Relaxed structures: Pt3Ni4Ge4

One point defect at a time was put into Pt3Ni4Ge4: Ni vacancy (next to 6 Ge, 3 Ni and 4 Pt); Pt vacancy (14-fold site). The perfect cell has 33 atoms. Its lattice was held, and the atoms relaxed.

A neutral Ni vacancy (next to 6 Ge, 3 Ni and 4 Pt) in Pt3Ni4Ge4 (P3m1), 33-atom cell, relaxed in r2SCAN:
{"group": "P31m", "cell": {"a": 6.858, "c": 11.46}, "sites": [["Ge", "3c", 0, 0.3169, 0.2946], ["Ge", "3c", 0, 0.3351, 0.7799], ["Ge", "3c", 0, 0.6699, 0.9857], ["Ge", "3c", 0, 0.6715, 0.5235], ["Ni", "1a", 0, 0, 0.8611], ["Ni", "2b", "1/3", "2/3", 0.3777], ["Ni", "2b", "1/3", "2/3", 0.856], ["Ni", "3c", 0, 0.3404, 0.4961], ["Ni", "3c", 0, 0.6703, 0.7554], ["Pt", "1a", 0, 0, 0.084], ["Pt", "1a", 0, 0, 0.6227], ["Pt", "2b", "1/3", "2/3", 0.075], ["Pt", "2b", "1/3", "2/3", 0.6284], ["Pt", "3c", 0, 0.6532, 0.2244]]}

A neutral Ni vacancy (next to 6 Ge, 3 Ni and 4 Pt) in Pt3Ni4Ge4 (P3m1), 33-atom cell, relaxed in PBEsol:
{"group": "P31m", "cell": {"a": 6.883, "c": 11.171}, "sites": [["Ge", "3c", 0, 0.3266, 0.4896], ["Ge", "3c", 0, 0.3295, 0.0142], ["Ge", "3c", 0, 0.6646, 0.2278], ["Ge", "3c", 0, 0.6899, 0.7069], ["Ni", "1a", 0, 0, 0.1363], ["Ni", "2b", "1/3", "2/3", 0.1422], ["Ni", "2b", "1/3", "2/3", 0.6194], ["Ni", "3c", 0, 0.3293, 0.2425], ["Ni", "3c", 0, 0.6588, 0.499], ["Pt", "1a", 0, 0, 0.3776], ["Pt", "1a", 0, 0, 0.9083], ["Pt", "2b", "1/3", "2/3", 0.3713], ["Pt", "2b", "1/3", "2/3", 0.92], ["Pt", "3c", 0, 0.3528, 0.7703]]}

A neutral Pt vacancy (14-fold site) in Pt3Ni4Ge4 (P3m1), 33-atom cell, relaxed in r2SCAN:
{"group": "P31m", "cell": {"a": 6.858, "c": 11.46}, "sites": [["Ge", "3c", 0, 0.3229, 0.7703], ["Ge", "3c", 0, 0.3242, 0.2956], ["Ge", "3c", 0, 0.6682, 0.9814], ["Ge", "3c", 0, 0.7008, 0.5376], ["Ni", "1a", 0, 0, 0.4196], ["Ni", "1a", 0, 0, 0.8487], ["Ni", "2b", "1/3", "2/3", 0.3688], ["Ni", "2b", "1/3", "2/3", 0.8569], ["Ni", "3c", 0, 0.3637, 0.4944], ["Ni", "3c", 0, 0.6575, 0.7571], ["Pt", "1a", 0, 0, 0.0748], ["Pt", "2b", "1/3", "2/3", 0.0749], ["Pt", "2b", "1/3", "2/3", 0.6272], ["Pt", "3c", 0, 0.6619, 0.2219]]}

A neutral Pt vacancy (14-fold site) in Pt3Ni4Ge4 (P3m1), 33-atom cell, relaxed in PBEsol:
{"group": "P31m", "cell": {"a": 6.883, "c": 11.171}, "sites": [["Ge", "3c", 0, 0.2988, 0.4677], ["Ge", "3c", 0, 0.3336, 0.0178], ["Ge", "3c", 0, 0.6688, 0.7067], ["Ge", "3c", 0, 0.6795, 0.2342], ["Ni", "1a", 0, 0, 0.1542], ["Ni", "1a", 0, 0, 0.5926], ["Ni", "2b", "1/3", "2/3", 0.1403], ["Ni", "2b", "1/3", "2/3", 0.6292], ["Ni", "3c", 0, 0.3454, 0.2424], ["Ni", "3c", 0, 0.6387, 0.502], ["Pt", "1a", 0, 0, 0.9239], ["Pt", "2b", "1/3", "2/3", 0.3732], ["Pt", "2b", "1/3", "2/3", 0.9181], ["Pt", "3c", 0, 0.3317, 0.7739]]}
